Ta2Nb2CN3 (Cmm2)

This crystal was built from TaNbN2 (Pmm2; itself made from NbN by substitution) by replacing 25% of the N by C in an ordered pattern.

Method
VASP relaxed the cell in PBE, with PBE PAW potentials (C, N, Nb_sv, Ta_pv), a 520 eV cutoff, Gaussian smearing of 0.1 eV. A copy was also relaxed with the machine-learned potential PET-OMAD-S.

Computing times, on virtual CPUs of a shared server
Method | k-points | One run
PBE (VASP) | 9×9×7 | 3.7 min on 1 CPU
PET-OMAD-S | n/a | under 1 s on 1 CPU
One run is the wall time to compute the 8-atom cell from scratch, at fixed geometry with those k-points, plus any analysis of its bands, orbitals and charges, which differs between methods.

The density of states is a broadened average over interpolated bands, and can be 20% or more from the value at the Fermi level itself. The formation energy's elemental references include diamond-cubic C.

Structure
The crystal is orthorhombic (Cmm2). Its primitive cell in JSON:
{"lattice_angstrom": [[2.8799, -2.9785, 0.0], [-2.8799, -2.9785, 0.0], [0.0, 0.0, -5.1655]], "species": ["C", "N", "N", "N", "Nb", "Nb", "Ta", "Ta"], "fractional": [[0.25, 0.25, 0.1617], [0.75, 0.75, 0.163], [0.9995, 0.9995, 0.6713], [0.5005, 0.5005, 0.6713], [0.25, 0.75, 0.3315], [0.75, 0.25, 0.3315], [0.4989, 0.0011, 0.8348], [0.0011, 0.4989, 0.8348]]}

Properties
Property | PBE | PET-OMAD-S
Formation energy (eV/atom) | −0.956 | −1.132
Volume per atom (Å³) | 11.08 | 10.79
Bulk modulus (GPa) | n/a | 298
Density of states within 0.4 eV of E_F (states/eV per atom) | 0.35 | n/a

It has no band gap in PBE, and the states at the Fermi level are mainly Nb d and Ta d.

Stability
At 0 K, PET-OMAD-S finds no imaginary vibration in a supercell of 64 atoms. Its PBE energy of mixing from TaNbN2 and TaNbC2 in the Pmm2 structure is −26 meV/atom.